Relaxed structures: Zr3S5Se

In Zr3S5Se, every Zr atom was replaced by Ge, Mo or Sn. Each began in the structure of Zr3S5Se, and the atoms and the lattice relaxed within its symmetry.

Zr3S5Se (R3), relaxed in LDA (VASP):
{"group": "R3", "cell": {"a": 6.261, "c": 17.188}, "sites": [["S", "3a", 0, 0, 0.0833], ["S", "3a", 0, 0, 0.4167], ["S", "9b", 0.0027, 0.336, 0.2482], ["Se", "3a", 0, 0, 0.7599], ["Zr", "9b", 0.0033, 0.6699, 0.9985]]}

Zr3S5Se (R3), relaxed in vdW-DF2 (VASP):
{"group": "R3", "cell": {"a": 6.58, "c": 18.397}, "sites": [["S", "3a", 0, 0, 0.0774], ["S", "3a", 0, 0, 0.4107], ["S", "9b", 0.0036, 0.3365, 0.2539], ["Se", "3a", 0, 0, 0.7549], ["Zr", "9b", 0.0036, 0.6702, 0.9984]]}

Ge3S5Se (R3), relaxed in rVV10 (our DFT code):
{"group": "R3", "cell": {"a": 6.102, "c": 17.559}, "sites": [["Ge", "9b", 0.0002, 0.661, 0.3342], ["S", "3a", 0, 0, 0.5876], ["S", "3a", 0, 0, 0.9213], ["S", "9b", 0.0001, 0.3348, 0.081], ["Se", "3a", 0, 0, 0.2455]]}

Ge3S5Se (R3), relaxed in LDA (VASP):
{"group": "R3", "cell": {"a": 5.929, "c": 17.114}, "sites": [["Ge", "9b", 0.0001, 0.6619, 0.3342], ["S", "3a", 0, 0, 0.5867], ["S", "3a", 0, 0, 0.9204], ["S", "9b", 0.0009, 0.3354, 0.0819], ["Se", "3a", 0, 0, 0.2446]]}

Ge3S5Se (R3), relaxed in vdW-DF2 (VASP):
{"group": "R3", "cell": {"a": 6.26, "c": 18.254}, "sites": [["Ge", "9b", 0.0068, 0.6732, 0.9991], ["S", "3a", 0, 0, 0.0767], ["S", "3a", 0, 0, 0.4104], ["S", "9b", 0.0005, 0.3327, 0.2543], ["Se", "3a", 0, 0, 0.7525]]}

Mo3S5Se (R3), relaxed in rVV10 (our DFT code):
{"group": "R3", "cell": {"a": 5.736, "c": 18.497}, "sites": [["Mo", "9b", 0.0156, 0.6247, 0.6665], ["S", "3a", 0, 0, 0.6014], ["S", "3a", 0, 0, 0.9093], ["S", "9b", 0.0142, 0.3463, 0.4176], ["Se", "3a", 0, 0, 0.2372]]}

Mo3S5Se (R3), relaxed in LDA (VASP):
{"group": "R3", "cell": {"a": 5.554, "c": 18.023}, "sites": [["Mo", "9b", 0.0064, 0.6194, 0.6664], ["S", "3a", 0, 0, 0.6008], ["S", "3a", 0, 0, 0.9093], ["S", "9b", 0.0187, 0.3505, 0.4187], ["Se", "3a", 0, 0, 0.2346]]}

Mo3S5Se (R3), relaxed in vdW-DF2 (VASP):
{"group": "R3", "cell": {"a": 6.002, "c": 18.557}, "sites": [["Mo", "9b", 0.0597, 0.6684, 0.6651], ["S", "3a", 0, 0, 0.0922], ["S", "3a", 0, 0, 0.4053], ["S", "9b", 0.0084, 0.335, 0.2517], ["Se", "3a", 0, 0, 0.7521]]}

Sn3S5Se (R3), relaxed in LDA (VASP):
{"group": "R3", "cell": {"a": 6.348, "c": 17.267}, "sites": [["S", "3a", 0, 0, 0.5828], ["S", "3a", 0, 0, 0.9164], ["S", "9b", 0.0008, 0.3324, 0.4192], ["Se", "3a", 0, 0, 0.2406], ["Sn", "9b", 0, 0.6635, 0.3342]]}

Sn3S5Se (R3), relaxed in vdW-DF2 (VASP):
{"group": "R3", "cell": {"a": 6.695, "c": 18.318}, "sites": [["S", "3a", 0, 0, 0.0804], ["S", "3a", 0, 0, 0.4139], ["S", "9b", 0.0012, 0.3336, 0.2507], ["Se", "3a", 0, 0, 0.7564], ["Sn", "9b", 0.0043, 0.6709, 0.9991]]}

Mo3S5Se (R3), held on the lattice of Zr3S5Se, relaxed in r2SCAN+rVV10 (our DFT code):
{"group": "R3", "cell": {"a": 6.396, "c": 17.811}, "sites": [["Mo", "9b", 0.0753, 0.6694, 0.9983], ["S", "3a", 0, 0, 0.0659], ["S", "3a", 0, 0, 0.4242], ["S", "9b", 0.0014, 0.3393, 0.9241], ["Se", "3a", 0, 0, 0.7426]]}

Mo3S5Se (R3), held on the lattice of Zr3S5Se, relaxed in rVV10 (our DFT code):
{"group": "R3", "cell": {"a": 6.446, "c": 17.736}, "sites": [["Mo", "9b", 0.0024, 0.741, 0.6687], ["S", "3a", 0, 0, 0.5741], ["S", "3a", 0, 0, 0.9319], ["S", "9b", 0.0012, 0.3375, 0.0777], ["Se", "3a", 0, 0, 0.2547]]}

Mo3S5Se (R3), held on the lattice of Zr3S5Se, relaxed in LDA (VASP):
{"group": "R3", "cell": {"a": 6.261, "c": 17.185}, "sites": [["Mo", "9b", 0.0021, 0.7373, 0.6699], ["S", "3a", 0, 0, 0.5742], ["S", "3a", 0, 0, 0.9315], ["S", "9b", 0.0147, 0.3366, 0.0767], ["Se", "3a", 0, 0, 0.2544]]}

Mo3S5Se (R3), held on the lattice of Zr3S5Se, relaxed in vdW-DF2 (VASP):
{"group": "R3", "cell": {"a": 6.58, "c": 18.396}, "sites": [["Mo", "9b", 0.077, 0.6699, 0.9986], ["S", "3a", 0, 0, 0.0651], ["S", "3a", 0, 0, 0.4242], ["S", "9b", 0.006, 0.3258, 0.2572], ["Se", "3a", 0, 0, 0.7433]]}
